Crystal record: C28F14S2 (P-1)

This crystal was built from C28H14S2 (P-1) by replacing H by F. The last HSE06+D3 run on this cell left a force of 0.08 eV/Å, so it isn't at rest in the electronic state that this run found.

Method
HSE06+D3: hybrid DFT (VASP), gave the structure
r2SCAN+D3(BJ): meta-GGA DFT (our DFT code), relaxed for itself

Computing times, on virtual CPUs of a shared AMD EPYC server
Method | k-points | One run
HSE06+D3 (VASP) | 2×2×2 | not given
r2SCAN+D3(BJ) (our DFT code) | 3×2×2 | 2.4 min on 6 CPUs
r2SCAN (VASP) | 3×2×2 | not given
DD-RSH-CAM (VASP) | 2×1×1 | not given
One run is the wall time to compute the 88-atom cell from scratch, at fixed geometry with those k-points, plus any analysis of its bands, orbitals and charges, which differs between methods. One run of DD-RSH-CAM (VASP) leaves out the run for its permittivity. Semilocal runs correct the energies, forces and stresses of HSE06+D3 (VASP) for a coarse k-mesh, and a single run's time leaves them out.

The formation energy's elemental references include diamond-cubic C and the S8 molecule. HSE06+D3 (VASP): In tests on layered crystals, this functional mostly had a layer's own lattice within 1%, but put the layers 2 to 3% too far apart. The HSE06+D3 k-mesh is coarse, which can put its gap about 0.05 eV off.

Structure
The crystal is triclinic (P-1). Its primitive cell in extended XYZ format, in Å:
88
Lattice="9.4469 0.2188 0.2602 -3.1298 10.3315 -0.6695 0.0571 -4.555 11.5224" pbc="T T T"
F 4.244 4.962 1.349
F 2.13 1.033 9.764
F 6.292 4.23 2.855
F 0.082 1.765 8.258
F 3.696 -1.309 6.621
F 2.678 7.304 4.492
F -1.359 4.66 4.339
F 7.733 1.335 6.774
F 0.134 6.518 5.452
F 6.24 -0.523 5.661
F 6.811 1.652 3.913
F -0.437 4.344 7.2
F 2.857 0.69 1.652
F 3.517 5.306 9.461
F 0.754 8.645 0.16
F 5.621 -2.65 10.954
F 4.326 2.293 3.259
F 2.048 3.702 7.854
F 8.16 0.746 0.595
F -1.785 5.249 10.518
F 8.267 -1.436 10.975
F -1.893 7.431 0.138
F -0.04 5.013 0.416
F 6.414 0.983 10.697
F 1.101 4.677 2.838
F 5.273 1.318 8.275
F 3.099 1.219 6.165
F 3.275 4.776 4.948
C 2.741 -1.041 5.727
C 3.633 7.036 5.386
C -1.104 8.276 4.425
C 7.478 -2.28 6.688
C -2.161 8.642 3.547
C 8.536 -2.647 7.566
C 6.462 7.857 3.233
C -0.087 -1.862 7.88
C 5.319 8.237 2.483
C 1.056 -2.242 8.63
C 4.568 7.238 1.845
C 1.807 -1.243 9.268
C 2.806 9.117 1.212
C 3.569 -3.122 9.901
C 1.508 9.478 0.886
C 4.866 -3.483 10.227
C 4.099 0.343 1.979
C 2.275 5.652 9.134
C -0.857 6.895 4.641
C 7.231 -0.9 6.472
C -1.61 5.94 4.052
C 7.984 0.055 7.061
C 6.771 6.486 3.436
C -0.396 -0.49 7.677
C 6.002 5.53 2.774
C 0.372 0.465 8.339
C 4.934 5.908 1.994
C 1.44 0.087 9.119
C 2.442 0.278 5.482
C 3.933 5.717 5.631
C 1.465 0.661 4.569
C 4.909 5.334 6.544
C 0.38 2.432 2.931
C 5.994 3.563 8.182
C 0.464 3.648 2.271
C 5.911 2.347 8.842
C -0.103 3.832 1.028
C 6.477 2.163 10.085
C -0.716 2.756 0.411
C 7.091 3.239 10.702
C 8.681 1.751 1.308
C -2.307 4.245 9.805
C -0.279 1.338 2.345
C 6.653 4.658 8.768
C -0.332 0.024 2.994
C 6.707 5.972 8.119
C 0.726 -0.329 3.901
C 5.648 6.324 7.212
C 8.137 -0.702 2.976
C -1.763 6.697 8.137
C 6.764 -0.342 2.605
C -0.39 6.337 8.508
C 6.164 0.829 3.086
C 0.21 5.166 8.027
C 4.862 1.174 2.78
C 1.513 4.821 8.333
S 3.288 7.528 0.711
S 3.086 -1.533 10.402
S 1.149 2.36 4.48
S 5.225 3.635 6.633

Properties
Property | HSE06+D3 | r2SCAN+D3(BJ)
Band gap (eV) | 2.28 | 1.70
Formation energy (eV/atom) | n/a | −0.574
Volume per atom (Å³) | 12.58 | 12.09

In HSE06+D3 the valence edge is mainly C p and S p; the conduction edge is mainly C p. The hybrid DD-RSH-CAM in the program VASP disagrees on the band gap, giving 3.51 eV.

Stability
At 0 K, rVV10 in our DFT code finds no imaginary vibration at the zone centre.